Relaxed structures: Ti2Ir2CoCuAl2

One point defect at a time was put into Ti2Ir2CoCuAl2: Cu vacancy; Co-on-Ir antisite (site 1 of 2); Ir vacancy (site 2 of 2). The perfect cell has 32 atoms. Its lattice was held, and the atoms relaxed.

A neutral Cu vacancy in Ti2Ir2CoCuAl2 (P-4m2), 32-atom cell, spin-polarized, relaxed in r2SCAN:
{"group": "I-4m2", "cell": {"a": 8.524, "c": 12.066}, "sites": [["Al", "8i", 0, 0.2471, 0.6225], ["Al", "8i", 0, 0.2529, 0.1261], ["Co", "8g", 0.2499, 0.2499, 0], ["Cu", "2d", 0, 0.5, 0.75], ["Cu", "4e", 0, 0, 0.2521], ["Ir", "2a", 0, 0, 0], ["Ir", "2b", 0, 0, 0.5], ["Ir", "4f", 0, 0.5, 0.5022], ["Ir", "8h", 0.2477, 0.2523, 0.75], ["Ti", "8i", 0, 0.2481, 0.8778], ["Ti", "8i", 0, 0.2587, 0.3728]]}

A neutral Cu vacancy in Ti2Ir2CoCuAl2 (P-4m2), 32-atom cell, spin-polarized, relaxed in PBEsol:
{"group": "I-4m2", "cell": {"a": 8.473, "c": 12.007}, "sites": [["Al", "8i", 0, 0.2476, 0.6232], ["Al", "8i", 0, 0.2538, 0.1271], ["Co", "8g", 0.2497, 0.2497, 0], ["Cu", "2d", 0, 0.5, 0.75], ["Cu", "4e", 0, 0, 0.2516], ["Ir", "2a", 0, 0, 0], ["Ir", "2b", 0, 0, 0.5], ["Ir", "4f", 0, 0.5, 0.5018], ["Ir", "8h", 0.2477, 0.2523, 0.75], ["Ti", "8i", 0, 0.2486, 0.8782], ["Ti", "8i", 0, 0.2583, 0.3726]]}

A neutral Co-on-Ir antisite (site 1 of 2) in Ti2Ir2CoCuAl2 (P-4m2), 32-atom cell, spin-polarized, relaxed in r2SCAN:
{"group": "I-4m2", "cell": {"a": 8.524, "c": 12.066}, "sites": [["Al", "8i", 0, 0.2456, 0.1219], ["Al", "8i", 0, 0.2503, 0.6247], ["Co", "2a", 0, 0, 0], ["Co", "8g", 0.2492, 0.2492, 0.5], ["Cu", "2c", 0, 0.5, 0.25], ["Cu", "2d", 0, 0.5, 0.75], ["Cu", "4e", 0, 0, 0.2483], ["Ir", "2b", 0, 0, 0.5], ["Ir", "4f", 0, 0.5, 0], ["Ir", "8h", 0.2496, 0.2504, 0.75], ["Ti", "8i", 0, 0.2459, 0.8798], ["Ti", "8i", 0, 0.2501, 0.3768]]}

A neutral Co-on-Ir antisite (site 1 of 2) in Ti2Ir2CoCuAl2 (P-4m2), 32-atom cell, spin-polarized, relaxed in PBEsol:
{"group": "I-4m2", "cell": {"a": 8.473, "c": 12.007}, "sites": [["Al", "8i", 0, 0.2449, 0.1225], ["Al", "8i", 0, 0.2507, 0.6254], ["Co", "2a", 0, 0, 0], ["Co", "8g", 0.2494, 0.2494, 0.5], ["Cu", "2c", 0, 0.5, 0.25], ["Cu", "2d", 0, 0.5, 0.75], ["Cu", "4e", 0, 0, 0.2505], ["Ir", "2b", 0, 0, 0.5], ["Ir", "4f", 0, 0.5, 0.5], ["Ir", "8h", 0.2499, 0.2501, 0.25], ["Ti", "8i", 0, 0.2449, 0.8801], ["Ti", "8i", 0, 0.2504, 0.3769]]}

A neutral Ir vacancy (site 2 of 2) in Ti2Ir2CoCuAl2 (P-4m2), 32-atom cell, spin-polarized, relaxed in r2SCAN:
{"group": "I-4m2", "cell": {"a": 8.524, "c": 12.066}, "sites": [["Al", "8i", 0, 0.2496, 0.3759], ["Al", "8i", 0, 0.2537, 0.8744], ["Co", "2a", 0, 0, 0], ["Co", "2b", 0, 0, 0.5], ["Co", "4f", 0, 0.5, 0.0017], ["Cu", "8h", 0.247, 0.253, 0.25], ["Ir", "2c", 0, 0.5, 0.25], ["Ir", "4e", 0, 0, 0.2508], ["Ir", "8g", 0.2492, 0.2492, 0.5], ["Ti", "8i", 0, 0.2495, 0.1223], ["Ti", "8i", 0, 0.256, 0.6248]]}

A neutral Ir vacancy (site 2 of 2) in Ti2Ir2CoCuAl2 (P-4m2), 32-atom cell, spin-polarized, relaxed in PBEsol:
{"group": "I-4m2", "cell": {"a": 8.473, "c": 12.007}, "sites": [["Al", "8i", 0, 0.2432, 0.1223], ["Al", "8i", 0, 0.2511, 0.6254], ["Co", "2c", 0, 0.5, 0.25], ["Co", "2d", 0, 0.5, 0.75], ["Co", "4e", 0, 0, 0.2548], ["Cu", "8g", 0.2475, 0.2475, 0.5], ["Ir", "2b", 0, 0, 0.5], ["Ir", "4f", 0, 0.5, 0.5012], ["Ir", "8h", 0.2495, 0.2505, 0.75], ["Ti", "8i", 0, 0.2417, 0.8753], ["Ti", "8i", 0, 0.2511, 0.372]]}
